Relaxed structures: Pb6SeS5

Films of Pb6SeS5 with (010) faces were cut to different thicknesses. Each has the bulk's composition, and bare surfaces. Indices refer to the conventional cell of the ordered crystal (C2/m). On the cubic axes of the simpler crystal in which Se and S aren't told apart, (010) is of the type {110}. The in-plane lattice was held at the bulk's, and all atoms relaxed.

Pb6SeS5 (C2/m), relaxed in PBE (VASP):
{"group": "C2/m", "cell": {"a": 7.401, "b": 12.825, "c": 7.402, "beta": 109.5}, "sites": [["Pb", "4i", 0.2455, 0.5, 0.7548], ["Pb", "8j", 0.2459, 0.3302, 0.2478], ["S", "2b", 0, 0.5, 0], ["S", "4g", 0, 0.1643, 0], ["S", "4h", 0, 0.3323, 0.5], ["Se", "2c", 0, 0, 0.5]]}

The (010) surface of Pb6SeS5 (C2/m), 6.4 Å film, relaxed in PBE (VASP):
12
Lattice="7.4025 0.0001 0 -2.4707 6.9768 0 0 0 17.3557" pbc="T T F"
Pb 7.291 0.168 6.625
Pb 2.577 3.321 6.625
S 4.934 1.744 6.664
S -0.002 5.233 6.66
S 1.233 1.744 8.678
Pb -1.119 3.615 8.678
Se 3.699 5.233 8.678
Pb 1.114 6.85 8.678
Pb 7.291 0.168 10.731
S 4.934 1.744 10.692
Pb 2.577 3.321 10.731
S -0.002 5.233 10.696

The (010) surface of Pb6SeS5 (C2/m), 12.8 Å film, relaxed in PBE (VASP):
24
Lattice="7.4025 0.0001 0 -2.4707 6.9768 0 0 0 23.7682" pbc="T T F"
Pb 0.015 0.035 6.448
Pb 2.45 3.453 6.448
S 4.934 1.744 6.586
S -0.002 5.233 6.585
S 1.233 1.744 8.228
Se 3.699 5.233 8.334
Pb 3.658 0.023 8.369
Pb -1.192 3.466 8.369
Pb 0.004 0.001 10.944
Pb 2.462 3.487 10.944
S 4.934 1.744 11.025
S -0.002 5.233 10.989
S 3.699 5.233 12.743
S 1.233 1.744 12.779
Pb -1.232 3.49 12.824
Pb 1.227 6.976 12.824
Se 4.934 1.744 15.434
Pb 2.423 3.511 15.399
Pb -2.428 6.954 15.399
S -0.002 5.233 15.54
S 1.233 1.744 17.183
S 3.699 5.233 17.182
Pb -1.22 3.524 17.32
Pb 1.215 6.941 17.32

The (010) surface of Pb6SeS5 (C2/m), 19.2 Å film, relaxed in PBE (VASP):
36
Lattice="7.4025 0.0001 0 -2.4707 6.9768 0 0 0 30.1807" pbc="T T F"
Pb 0.021 0.044 6.579
S 4.934 1.744 6.615
Pb 2.445 3.444 6.579
S -0.002 5.233 6.614
Pb 3.661 0.02 8.448
S 1.233 1.744 8.411
Pb -1.195 3.468 8.448
Se 3.699 5.233 8.497
Pb 7.394 0.01 10.925
S 4.934 1.744 10.897
Pb 2.475 3.479 10.925
S -0.002 5.233 10.861
S 1.233 1.744 12.945
Pb -1.227 3.508 12.861
S 3.699 5.233 12.865
Pb 1.222 6.957 12.861
Se 4.934 1.744 15.09
Pb 2.401 3.51 15.09
S -0.002 5.233 15.09
Pb -2.406 6.955 15.09
S 1.233 1.744 17.235
Pb -1.227 3.508 17.32
S 3.699 5.233 17.315
Pb 1.222 6.957 17.32
Pb 7.394 0.01 19.256
S 4.934 1.744 19.284
Pb 2.475 3.479 19.256
S -0.002 5.233 19.319
Pb 3.661 0.02 21.733
Pb -1.195 3.468 21.733
Se 3.699 5.233 21.683
S 1.233 1.744 21.77
Pb 0.021 0.044 23.602
S 4.934 1.744 23.565
Pb 2.445 3.444 23.602
S -0.002 5.233 23.567
